Relaxed structures: LaBiFe2O6

In LaBiFe2O6, the spins of the Fe atoms were started parallel, alternating in sign from one plane of Fe to the next, or absent. The atoms, the lattice and the sizes of the moments relaxed in each state.

LaBiFe2O6 (R3), spins ferromagnetic, relaxed in r2SCAN (our DFT code):
{"group": "R3", "cell": {"a": 5.604, "c": 13.694}, "sites": [["Bi", "3a", 0, 0, 0.0049], ["Fe", "3a", 0, 0, 0.2821], ["Fe", "3a", 0, 0, 0.776], ["La", "3a", 0, 0, 0.5223], ["O", "9b", 0.0056, 0.427, 0.0402], ["O", "9b", 0.0181, 0.5821, 0.5467]]}

LaBiFe2O6 (R3), spins ferromagnetic, relaxed in PBEsol (our DFT code) (doubtful):
{"group": "R3", "cell": {"a": 5.466, "c": 13.077}, "sites": [["Bi", "3a", 0, 0, 0.0169], ["Fe", "3a", 0, 0, 0.2843], ["Fe", "3a", 0, 0, 0.7841], ["La", "3a", 0, 0, 0.5322], ["O", "9b", 0.0194, 0.5657, 0.5393], ["O", "9b", 0.1088, 0.342, 0.3702]]}

LaBiFe2O6 (R3), spins alternating (0001) planes, relaxed in r2SCAN (our DFT code):
{"group": "R3", "cell": {"a": 5.578, "c": 13.629}, "sites": [["Bi", "3a", 0, 0, 0.995], ["Fe", "3a", 0, 0, 0.2233], ["Fe", "3a", 0, 0, 0.7164], ["La", "3a", 0, 0, 0.4769], ["O", "9b", 0.099, 0.3389, 0.2935], ["O", "9b", 0.1076, 0.7562, 0.7873]]}

LaBiFe2O6 (R3), spins alternating (0001) planes, relaxed in PBEsol (our DFT code):
{"group": "R3", "cell": {"a": 5.544, "c": 13.458}, "sites": [["Bi", "3a", 0, 0, 0.9926], ["Fe", "3a", 0, 0, 0.2244], ["Fe", "3a", 0, 0, 0.7193], ["La", "3a", 0, 0, 0.4779], ["O", "9b", 0.0977, 0.3409, 0.2924], ["O", "9b", 0.1068, 0.756, 0.7875]]}

LaBiFe2O6 (R3), spins alternating (0001) planes, relaxed in LDA (CP2K):
{"group": "R3", "cell": {"a": 5.515, "c": 13.315}, "sites": [["Bi", "3a", 0, 0, 0.9905], ["Fe", "3a", 0, 0, 0.2238], ["Fe", "3a", 0, 0, 0.7198], ["La", "3a", 0, 0, 0.4761], ["O", "9b", 0.1007, 0.3405, 0.2929], ["O", "9b", 0.1089, 0.7587, 0.7883]]}

LaBiFe2O6 (R3), no spin, relaxed in r2SCAN (our DFT code):
{"group": "R3", "cell": {"a": 5.42, "c": 13.026}, "sites": [["Bi", "3a", 0, 0, 0.0142], ["Fe", "3a", 0, 0, 0.2852], ["Fe", "3a", 0, 0, 0.7828], ["La", "3a", 0, 0, 0.5307], ["O", "9b", 0.0001, 0.4351, 0.0355], ["O", "9b", 0.0151, 0.5649, 0.5422]]}

LaBiFe2O6 (R3), no spin, relaxed in PBEsol (our DFT code):
{"group": "R3", "cell": {"a": 5.402, "c": 12.837}, "sites": [["Bi", "3a", 0, 0, 0.0192], ["Fe", "3a", 0, 0, 0.2835], ["Fe", "3a", 0, 0, 0.7826], ["La", "3a", 0, 0, 0.5317], ["O", "9b", 0.0006, 0.434, 0.0351], ["O", "9b", 0.0145, 0.567, 0.5413]]}

LaBiFe2O6 (R3), no spin, relaxed in LDA (CP2K):
{"group": "R3", "cell": {"a": 5.374, "c": 12.749}, "sites": [["Bi", "3a", 0, 0, 0.021], ["Fe", "3a", 0, 0, 0.2831], ["Fe", "3a", 0, 0, 0.7826], ["La", "3a", 0, 0, 0.5319], ["O", "9b", 0.0012, 0.4379, 0.0351], ["O", "9b", 0.0135, 0.5642, 0.5407]]}
